Relaxed structures: Ti2CoPd2Si4

A uniaxial stress strained Ti2CoPd2Si4 along [11-20]. Positive strain is tensile. Indices refer to the conventional cell of the ordered crystal (P-3m1). The atoms and the rest of the lattice relaxed, so that the only stress is the imposed one.

Ti2CoPd2Si4 (P-3m1), relaxed in LDA (our DFT code):
{"group": "P-3m1", "cell": {"a": 4.002, "c": 9.643}, "sites": [["Co", "1a", 0, 0, 0], ["Pd", "2d", "1/3", "2/3", 0.3333], ["Si", "2d", "1/3", "2/3", 0.0705], ["Si", "2d", "1/3", "2/3", 0.5872], ["Ti", "2c", 0, 0, 0.2377]]}

Ti2CoPd2Si4 (P-3m1), relaxed in HSE06 (our DFT code):
{"group": "P-3m1", "cell": {"a": 4.001, "c": 9.92}, "sites": [["Co", "1a", 0, 0, 0], ["Pd", "2d", "1/3", "2/3", 0.3355], ["Si", "2d", "1/3", "2/3", 0.0731], ["Si", "2d", "1/3", "2/3", 0.582], ["Ti", "2c", 0, 0, 0.2357]]}

Ti2CoPd2Si4 (P-3m1), relaxed in HISS (our DFT code):
{"group": "P-3m1", "cell": {"a": 3.982, "c": 9.904}, "sites": [["Co", "1a", 0, 0, 0], ["Pd", "2d", "1/3", "2/3", 0.3349], ["Si", "2d", "1/3", "2/3", 0.0722], ["Si", "2d", "1/3", "2/3", 0.5804], ["Ti", "2c", 0, 0, 0.2349]]}

Ti2CoPd2Si4 (P-3m1), -0.8% uniaxial strain along [11-20], relaxed in r2SCAN (our DFT code):
{"group": "C2/m", "cell": {"a": 6.999, "b": 3.993, "c": 9.908, "beta": 90.57}, "sites": [["Co", "2a", 0, 0, 0], ["Pd", "4i", 0.1634, 0.5, 0.6648], ["Si", "4i", 0.1666, 0.5, 0.9287], ["Si", "4i", 0.1696, 0.5, 0.4167], ["Ti", "4i", 0.0031, 0, 0.2368]]}

Ti2CoPd2Si4 (P-3m1), -0.8% uniaxial strain along [11-20], relaxed in PBEsol (GPAW):
{"group": "C2/m", "cell": {"a": 7.007, "b": 3.999, "c": 9.79, "beta": 90.56}, "sites": [["Co", "2a", 0, 0, 0], ["Pd", "4i", 0.1634, 0.5, 0.6657], ["Si", "4i", 0.1664, 0.5, 0.9285], ["Si", "4i", 0.1696, 0.5, 0.4141], ["Ti", "4i", 0.0032, 0, 0.2377]]}

Ti2CoPd2Si4 (P-3m1), -0.8% uniaxial strain along [11-20], relaxed in r2SCAN+rVV10 (our DFT code):
{"group": "C2/m", "cell": {"a": 6.985, "b": 3.985, "c": 9.879, "beta": 90.65}, "sites": [["Co", "2a", 0, 0, 0], ["Pd", "4i", 0.1627, 0.5, 0.665], ["Si", "4i", 0.1663, 0.5, 0.9289], ["Si", "4i", 0.1705, 0.5, 0.4167], ["Ti", "4i", 0.0036, 0, 0.2368]]}

Ti2CoPd2Si4 (P-3m1), -0.8% uniaxial strain along [11-20], relaxed in HSE06 (our DFT code):
{"group": "C2/m", "cell": {"a": 6.965, "b": 3.969, "c": 9.937, "beta": 90.54}, "sites": [["Co", "2a", 0, 0, 0], ["Pd", "4i", 0.1637, 0.5, 0.6644], ["Si", "4i", 0.1667, 0.5, 0.9268], ["Si", "4i", 0.169, 0.5, 0.4185], ["Ti", "4i", 0.0029, 0, 0.2356]]}

Ti2CoPd2Si4 (P-3m1), -0.8% uniaxial strain along [11-20], relaxed in HISS (our DFT code):
{"group": "C2/m", "cell": {"a": 6.936, "b": 3.95, "c": 9.914, "beta": 90.62}, "sites": [["Co", "2a", 0, 0, 0], ["Pd", "4i", 0.1628, 0.5, 0.6651], ["Si", "4i", 0.1664, 0.5, 0.9277], ["Si", "4i", 0.1698, 0.5, 0.4199], ["Ti", "4i", 0.0035, 0, 0.2347]]}

Ti2CoPd2Si4 (P-3m1), +0.8% uniaxial strain along [11-20], relaxed in r2SCAN (our DFT code):
{"group": "C2/m", "cell": {"a": 6.949, "b": 4.057, "c": 9.859, "beta": 90.76}, "sites": [["Co", "2a", 0, 0, 0], ["Pd", "4i", 0.1716, 0.5, 0.335], ["Si", "4i", 0.1615, 0.5, 0.5845], ["Si", "4i", 0.1673, 0.5, 0.071], ["Ti", "4i", 0.0042, 0, 0.2374]]}

Ti2CoPd2Si4 (P-3m1), +0.8% uniaxial strain along [11-20], relaxed in LDA (our DFT code):
{"group": "C2/m", "cell": {"a": 6.909, "b": 4.034, "c": 9.621, "beta": 90.57}, "sites": [["Co", "2a", 0, 0, 0], ["Pd", "4i", 0.1702, 0.5, 0.3332], ["Si", "4i", 0.1633, 0.5, 0.5877], ["Si", "4i", 0.167, 0.5, 0.0704], ["Ti", "4i", 0.0033, 0, 0.2379]]}

Ti2CoPd2Si4 (P-3m1), +0.8% uniaxial strain along [11-20], relaxed in r2SCAN+rVV10 (our DFT code):
{"group": "C2/m", "cell": {"a": 6.936, "b": 4.049, "c": 9.829, "beta": 90.79}, "sites": [["Co", "2a", 0, 0, 0], ["Pd", "4i", 0.1718, 0.5, 0.3348], ["Si", "4i", 0.1613, 0.5, 0.5845], ["Si", "4i", 0.1673, 0.5, 0.0709], ["Ti", "4i", 0.0044, 0, 0.2374]]}

Ti2CoPd2Si4 (P-3m1), +1.6% uniaxial strain along [11-20], relaxed in r2SCAN (our DFT code):
{"group": "C2/m", "cell": {"a": 6.932, "b": 4.089, "c": 9.831, "beta": 91.3}, "sites": [["Co", "2a", 0, 0, 0], ["Pd", "4i", 0.1748, 0.5, 0.3349], ["Si", "4i", 0.1584, 0.5, 0.5851], ["Si", "4i", 0.1676, 0.5, 0.0709], ["Ti", "4i", 0.0073, 0, 0.2377]]}

Ti2CoPd2Si4 (P-3m1), +1.6% uniaxial strain along [11-20], relaxed in PBEsol (GPAW):
{"group": "C2/m", "cell": {"a": 6.944, "b": 4.096, "c": 9.713, "beta": 91.45}, "sites": [["Co", "2a", 0, 0, 0], ["Pd", "4i", 0.1761, 0.5, 0.3341], ["Si", "4i", 0.1571, 0.5, 0.5877], ["Si", "4i", 0.1678, 0.5, 0.071], ["Ti", "4i", 0.0082, 0, 0.2387]]}

Ti2CoPd2Si4 (P-3m1), +1.6% uniaxial strain along [11-20], relaxed in LDA (our DFT code):
{"group": "C2/m", "cell": {"a": 6.89, "b": 4.066, "c": 9.599, "beta": 91.09}, "sites": [["Co", "2a", 0, 0, 0], ["Pd", "4i", 0.1734, 0.5, 0.3331], ["Si", "4i", 0.1603, 0.5, 0.5882], ["Si", "4i", 0.1674, 0.5, 0.0703], ["Ti", "4i", 0.0065, 0, 0.2382]]}

Ti2CoPd2Si4 (P-3m1), +1.6% uniaxial strain along [11-20], relaxed in r2SCAN+rVV10 (our DFT code):
{"group": "C2/m", "cell": {"a": 6.919, "b": 4.082, "c": 9.8, "beta": 91.34}, "sites": [["Co", "2a", 0, 0, 0], ["Pd", "4i", 0.1752, 0.5, 0.3347], ["Si", "4i", 0.158, 0.5, 0.5852], ["Si", "4i", 0.1676, 0.5, 0.0708], ["Ti", "4i", 0.0075, 0, 0.2378]]}

Ti2CoPd2Si4 (P-3m1), +1.6% uniaxial strain along [11-20], relaxed in HSE06 (our DFT code):
{"group": "C2/m", "cell": {"a": 6.871, "b": 4.065, "c": 9.887, "beta": 90.84}, "sites": [["Co", "2a", 0, 0, 0], ["Pd", "4i", 0.1713, 0.5, 0.3353], ["Si", "4i", 0.1637, 0.5, 0.5827], ["Si", "4i", 0.1666, 0.5, 0.0729], ["Ti", "4i", 0.005, 0, 0.2362]]}

Ti2CoPd2Si4 (P-3m1), +1.6% uniaxial strain along [11-20], relaxed in HISS (our DFT code):
{"group": "C2/m", "cell": {"a": 6.83, "b": 4.046, "c": 9.88, "beta": 90.84}, "sites": [["Co", "2a", 0, 0, 0], ["Pd", "4i", 0.171, 0.5, 0.3348], ["Si", "4i", 0.1643, 0.5, 0.5808], ["Si", "4i", 0.1665, 0.5, 0.0721], ["Ti", "4i", 0.0048, 0, 0.2352]]}

Ti2CoPd2Si4 (P-3m1), +1.6% uniaxial strain along [11-20], other dimensions held, relaxed in r2SCAN (our DFT code):
{"group": "C2/m", "cell": {"a": 6.971, "b": 4.089, "c": 9.887, "beta": 90.0}, "sites": [["Co", "2a", 0, 0, 0], ["Pd", "4i", 0.1658, 0.5, 0.6648], ["Si", "4i", 0.1659, 0.5, 0.9286], ["Si", "4i", 0.1692, 0.5, 0.415], ["Ti", "4i", 0.0008, 0, 0.7624]]}

Ti2CoPd2Si4 (P-3m1), +1.6% uniaxial strain along [11-20], other dimensions held, relaxed in PBEsol (GPAW):
{"group": "C2/m", "cell": {"a": 6.982, "b": 4.096, "c": 9.766, "beta": 90.0}, "sites": [["Co", "2a", 0, 0, 0], ["Pd", "4i", 0.166, 0.5, 0.6657], ["Si", "4i", 0.166, 0.5, 0.9286], ["Si", "4i", 0.169, 0.5, 0.4123], ["Ti", "4i", 0.001, 0, 0.7615]]}

Ti2CoPd2Si4 (P-3m1), +1.6% uniaxial strain along [11-20], other dimensions held, relaxed in LDA (our DFT code):
{"group": "C2/m", "cell": {"a": 6.931, "b": 4.066, "c": 9.644, "beta": 90.0}, "sites": [["Co", "2a", 0, 0, 0], ["Pd", "4i", 0.1662, 0.5, 0.6667], ["Si", "4i", 0.1662, 0.5, 0.9293], ["Si", "4i", 0.1687, 0.5, 0.4117], ["Ti", "4i", 0.0012, 0, 0.7618]]}

Ti2CoPd2Si4 (P-3m1), +1.6% uniaxial strain along [11-20], other dimensions held, relaxed in r2SCAN+rVV10 (our DFT code):
{"group": "C2/m", "cell": {"a": 6.958, "b": 4.082, "c": 9.855, "beta": 90.0}, "sites": [["Co", "2a", 0, 0, 0], ["Pd", "4i", 0.1661, 0.5, 0.6651], ["Si", "4i", 0.1659, 0.5, 0.9288], ["Si", "4i", 0.169, 0.5, 0.4149], ["Ti", "4i", 0.001, 0, 0.7623]]}

Ti2CoPd2Si4 (P-3m1), +1.6% uniaxial strain along [11-20], other dimensions held, relaxed in HSE06 (our DFT code):
{"group": "C2/m", "cell": {"a": 6.929, "b": 4.065, "c": 9.921, "beta": 90.0}, "sites": [["Co", "2a", 0, 0, 0], ["Pd", "4i", 0.1667, 0.5, 0.6645], ["Si", "4i", 0.166, 0.5, 0.9267], ["Si", "4i", 0.1686, 0.5, 0.417], ["Ti", "4i", 0.0014, 0, 0.7638]]}

Ti2CoPd2Si4 (P-3m1), +1.6% uniaxial strain along [11-20], other dimensions held, relaxed in HISS (our DFT code):
{"group": "C2/m", "cell": {"a": 6.898, "b": 4.046, "c": 9.904, "beta": 90.0}, "sites": [["Co", "2a", 0, 0, 0], ["Pd", "4i", 0.1671, 0.5, 0.665], ["Si", "4i", 0.1661, 0.5, 0.9276], ["Si", "4i", 0.1682, 0.5, 0.4187], ["Ti", "4i", 0.0016, 0, 0.7647]]}
